Sn5PbGe6 (P3m1)

This crystal was built from Sn5SiGe6 (P3m1; itself made from Sn by substitution) by replacing Si by Pb.

We optimised the atoms and lattice with plane-wave PBEsol in VASP, keeping the symmetry. For comparison we relaxed it with the machine-learned potential SevenNet-l3i5 and LAK (VASP).

Computing times, on virtual CPUs of a shared server
Method | k-points | One run
PBEsol (VASP) | 8×8×2 | 2.2 min on 4 CPUs
LAK (VASP) | 8×8×2 | 4.1 min on 16 CPUs
SevenNet-l3i5 | n/a | under 1 s on 1 CPU
One run is the wall time to compute the 12-atom cell from scratch, at fixed geometry with those k-points, plus any analysis of its bands, orbitals and charges, which differs between methods.

The density of states is a broadened average over interpolated bands, and can be 20% or more from the value at the Fermi level itself. The orbitals' densities at the program's own Fermi level add up to more than the PBEsol density of states. Two such values in three are over 10% too low, and some by half.

Property | PBEsol | SevenNet-l3i5 | LAK
Formation energy (eV/atom) | 0.075 | 0.056 | 0.068
Volume per atom (Å³) | 29.07 | 29.98 | 31.36
Bulk modulus (GPa) | n/a | 51 | n/a
Density of states within 0.4 eV of E_F (states/eV per atom) | 0.10 | n/a | 0.07

It has no band gap in PBEsol. The tight-binding model GFN1-xTB has no result, as it failed a test of convergence.

At 0 K, SevenNet-l3i5 finds no imaginary vibration in a supercell of 48 atoms. In PBEsol it is unstable against its elements.

data_Sn5PbGe6
_symmetry_space_group_name_H-M 'P3m1'
_symmetry_Int_Tables_number 156
_cell_length_a 4.35
_cell_length_b 4.35
_cell_length_c 21.292
_cell_angle_alpha 90
_cell_angle_beta 90
_cell_angle_gamma 120
loop_
_atom_site_label
_atom_site_fract_x
_atom_site_fract_y
_atom_site_fract_z
Pb1 0 0 0.8789
Ge1 0.3333 0.6667 0.9249
Ge2 0 0 0.7509
Ge3 0.3333 0.6667 0.536
Ge4 0.3333 0.6667 0.4202
Ge5 0.6667 0.3333 0.2055
Ge6 0.3333 0.6667 0.0399
Sn1 0.6667 0.3333 0.7098
Sn2 0.6667 0.3333 0.5765
Sn3 0 0 0.3798
Sn4 0 0 0.2466
Sn5 0.6667 0.3333 0.081